Relaxed structures: MnB2

One point defect at a time was put into MnB2: Mn-on-B antisite; Mn vacancy; O interstitial. The perfect cell has 24 atoms. Its lattice was held, and the atoms relaxed.

A neutral Mn-on-B antisite in MnB2 (P6/mmm), 24-atom cell, spin-polarized, relaxed in PBEsol (VASP):
{"group": "P3m1", "cell": {"a": 5.974, "c": 5.762}, "sites": [["B", "1a", 0, 0, 0.7111], ["B", "1c", "2/3", "1/3", 0.2488], ["B", "1c", "2/3", "1/3", 0.7768], ["B", "3d", 0.0033, 0.5016, 0.7515], ["B", "3d", 0.1662, 0.3323, 0.7413], ["B", "3d", 0.1753, 0.3507, 0.2306], ["B", "3d", 0.5025, 0.005, 0.246], ["Mn", "1a", 0, 0, 0.3185], ["Mn", "1b", "1/3", "2/3", 0.4828], ["Mn", "1b", "1/3", "2/3", 0.9859], ["Mn", "3d", 0.3333, 0.1666, 0.9907], ["Mn", "3d", 0.3761, 0.188, 0.5275]]}

A neutral O interstitial in MnB2 (P6/mmm), 24-atom cell, spin-polarized, relaxed in PBEsol (VASP):
{"group": "Amm2", "cell": {"a": 5.762, "b": 5.974, "c": 10.347}, "sites": [["B", "4c", 0.1545, 0, 0.8469], ["B", "4c", 0.2268, 0, 0.3329], ["B", "4c", 0.2561, 0, 0.164], ["B", "4c", 0.2743, 0, 0.6629], ["B", "8f", 0.2403, 0.248, 0.9136], ["B", "8f", 0.259, 0.2499, 0.5804], ["Mn", "2a", 0, 0, 0.0251], ["Mn", "2a", 0, 0, 0.4986], ["Mn", "2b", 0.5, 0, 0.4815], ["Mn", "2b", 0.5, 0, 0.994], ["Mn", "4d", 0, 0.2479, 0.734], ["Mn", "4e", 0.5, 0.1926, 0.2628], ["O", "2b", 0.5, 0, 0.7338]]}
